Na2AlF5 (P4/mmm)

This crystal was built from Cs2AlF5 (P4/mmm) by replacing Cs by Na.

How was it computed?
VASP relaxed the cell in HSE06, with PBE PAW potentials (F, Na_pv, Al), a 520 eV cutoff, Gaussian smearing of 0.02 eV, 25% exact exchange screened at 0.2 1/Å, and energies, forces and stresses corrected to twice the k-points along each axis by r2SCAN's change. A copy was also relaxed with r2SCAN (VASP) and the machine-learned potential PET-MAD-S 1.6+D3(BJ).

Computing times, on virtual CPUs of a shared Intel Xeon server
Method | k-points | One run
HSE06 (VASP) | 3×3×5 | not given
r2SCAN (VASP) | 5×5×8 | not given
SCAN (GPAW) | 5×5×8 | 3.4 min on 2 CPUs
MS0 (VASP) | 5×5×8 | not given
sX-LDA (VASP) | 3×3×5 | not given
HSE06+BSE (VASP) | 4×4×7 | not given
PET-MAD-S 1.6+D3(BJ) | n/a | under 1 s on 1 CPU
One run is the wall time to compute the 8-atom cell from scratch, at fixed geometry with those k-points, plus any analysis of its bands, orbitals and charges, which differs between methods. Semilocal runs correct the energies, forces and stresses of HSE06 (VASP) and sX-LDA (VASP) for a coarse k-mesh, and a single run's time leaves them out. The time of a method with +BSE in its name includes its semilocal bands and screening, but not the run whose gap it borrows.

A machine-learned potential finds that this structure, once disturbed, distorts and gains at least 65 meV per atom. The HSE06 k-mesh is coarse, which can put its gap about 0.05 eV off.

Where are the atoms?
The crystal is tetragonal (P4/mmm). Its primitive cell in POSCAR format:
Na2AlF5
1.0
5.5126 0 0
0 5.5126 0
0 0 3.5791
F Al Na
5 1 2
Direct
0 0 0.5
0.2288 0.2288 0
0.7712 0.7712 0
0.7712 0.2288 0
0.2288 0.7712 0
0 0 0
0 0.5 0.5
0.5 0 0.5

Al has 6 F at 1.78 to 1.79 Å.

What does the calculation predict?
Band gap (eV): HSE06 gives 8.10, r2SCAN gives 6.97
Formation energy (eV/atom): HSE06 gives −3.260, r2SCAN gives −3.400, PET-MAD-S 1.6+D3(BJ) gives −3.415
Volume per atom (Å³): HSE06 gives 13.60, r2SCAN gives 13.09, PET-MAD-S 1.6+D3(BJ) gives 12.89
Harmonic-mean electron mass (m_e): r2SCAN gives 0.608
Highest TO phonon at Γ (cm⁻¹): PET-MAD-S 1.6+D3(BJ) gives 759

In HSE06 the gap is nearly direct; the conduction edge is mainly Na s and F s. Excitons were added by the Bethe-Salpeter equation (HSE06+BSE, in VASP), on PBEsol bands moved rigidly to the gap of HSE06. In tests, such excitons' binding energies lay up to 35% above those of published calculations. The ions are held still. In a polar crystal their screening weakens the real binding, at times severalfold if it is well under 1 eV. The equation's k-mesh and limited bands can put its refractive index 5% off, or 10% near the absorption edge. HSE06's gap is often 1 to 3 eV too narrow in a wide-gap crystal, and about 1 eV in a thin film, which puts the excitons too low by as much, and an index up to 15% too high. In HSE06+BSE, the lowest direct exciton's binding energy is 2.03 eV, the lowest bright exciton's energy is 6.66 eV and the mean refractive index at 589 nm is 1.38. The binding energy counts from the smallest direct gap, and that exciton is dark or weak.

What is known of its stability?
At 0 K, PBEsol in the program VASP finds it unstable against strain.